Computed properties of NbMoS4 (R3m)

This crystal was modelled from WMoS4 (R3m; itself made from MoS2 by substitution) by replacing W by Nb.

We optimised the atoms and lattice with plane-wave PBE+D3(BJ) in VASP, keeping the symmetry.

Computing times, on virtual CPUs of a shared server
Method | k-points | One run
PBE+D3(BJ) (VASP) | 13×13×13 | 3.5 min on 2 CPUs
One run is the wall time to compute the 6-atom cell from scratch, at fixed geometry with those k-points, plus any analysis of its bands, orbitals and charges, which differs between methods.

The density of states is a broadened average over interpolated bands, and can be 20% or more from the value at the Fermi level itself. The formation energy's elemental references include the S8 molecule.

The crystal is trigonal (R3m). Its primitive cell in JSON:
{"lattice_angstrom": [[1.6138, 2.7951, 0.0], [-1.6138, 2.7951, 0.0], [0.0, -1.8634, 11.745]], "species": ["S", "S", "S", "S", "Mo", "Nb"], "fractional": [[0.2884, 0.2884, 0.8652], [0.3786, 0.3786, 0.1357], [0.7898, 0.7898, 0.3694], [0.8769, 0.8769, 0.6307], [0.5001, 0.5001, 0.5002], [0.0002, 0.0002, 0.0007]]}

Property | PBE+D3(BJ)
Formation energy (eV/atom) | −1.076
Volume per atom (Å³) | 17.66
Density of states at E_F (states/eV per atom) | 0.42

It has no band gap in PBE+D3(BJ), and the states at the Fermi level are mainly Nb d and S p. The tight-binding model GFN1-xTB disagrees on the density of states at E_F, giving 0.75 states/eV per atom.